Relaxed structures: Sr2NiTeO6

In Sr2NiTeO6, one Sr atom in 6 was replaced by Ca, Ba or Lu. All runs used one cell of 30 atoms, in which the atoms and the lattice relaxed.

Ca substituting for Sr in Sr2NiTeO6 (I4/m), 1 in 6, spin-polarized, not the ground state, relaxed in PBEsol (VASP):
{"group": "I-4", "cell": {"a": 5.491, "c": 24.179}, "sites": [["Ca", "2b", 0, 0, 0.5], ["Ni", "2c", 0, 0.5, 0.25], ["Ni", "4f", 0, 0.5, 0.5826], ["O", "4f", 0, 0.5, 0.0019], ["O", "4f", 0, 0.5, 0.1631], ["O", "4f", 0, 0.5, 0.6692], ["O", "8g", 0.1885, 0.8003, 0.4201], ["O", "8g", 0.1917, 0.7967, 0.0837], ["O", "8g", 0.1966, 0.7934, 0.7496], ["Sr", "2a", 0, 0, 0], ["Sr", "4e", 0, 0, 0.1673], ["Sr", "4e", 0, 0, 0.3346], ["Te", "2d", 0, 0.5, 0.75], ["Te", "4f", 0, 0.5, 0.0822]]}

Ba substituting for Sr in Sr2NiTeO6 (I4/m), 1 in 6, spin-polarized, not the ground state, relaxed in PBEsol (VASP):
{"group": "I-4", "cell": {"a": 5.546, "c": 24.232}, "sites": [["Ba", "2b", 0, 0, 0.5], ["Ni", "2c", 0, 0.5, 0.25], ["Ni", "4f", 0, 0.5, 0.5841], ["O", "4f", 0, 0.5, 0.0037], ["O", "4f", 0, 0.5, 0.1649], ["O", "4f", 0, 0.5, 0.6697], ["O", "8g", 0.1971, 0.7904, 0.7503], ["O", "8g", 0.2017, 0.7873, 0.0834], ["O", "8g", 0.2062, 0.7826, 0.4131], ["Sr", "2a", 0, 0, 0], ["Sr", "4e", 0, 0, 0.1662], ["Sr", "4e", 0, 0, 0.3321], ["Te", "2d", 0, 0.5, 0.75], ["Te", "4f", 0, 0.5, 0.0846]]}

Lu substituting for Sr in Sr2NiTeO6 (I4/m), 1 in 6, spin-polarized, not the ground state, relaxed in PBEsol (VASP):
30
Lattice="-3.9632 0.018 3.9014 3.9363 -0.0203 3.9264 -0.0453 11.9091 -3.9176" pbc="T T T"
O 0.315 7.75 -2.022
O -2.113 8.216 -0.474
O -0.197 9.942 -0.397
O 1.869 11.837 -0.362
O -0.014 2.014 -0.25
Te -0.023 3.968 -0.002
Ni -0.055 7.971 0
Ni -3.978 11.906 -0.039
Te -0.042 11.868 0.003
O -0.027 5.921 0.221
O -1.96 11.907 0.38
O 1.938 8.111 0.477
O 0.2 3.743 1.924
Sr -2.008 5.892 1.943
Sr -2.067 9.932 1.925
Lu 2.154 9.933 1.926
O 0.401 11.387 1.893
O -0.445 0.096 1.996
Sr -1.985 2.038 1.97
Sr 1.981 2.015 1.966
Sr 1.916 5.97 1.97
O -0.479 8.118 2.002
O -2.05 3.987 3.664
O -0.055 6.043 3.714
Ni -0.031 3.965 3.925
Te -0.084 7.976 3.898
O 0.039 1.881 4.18
O 1.98 3.942 4.176
O -0.189 9.918 4.27
O -0.304 4.19 5.908
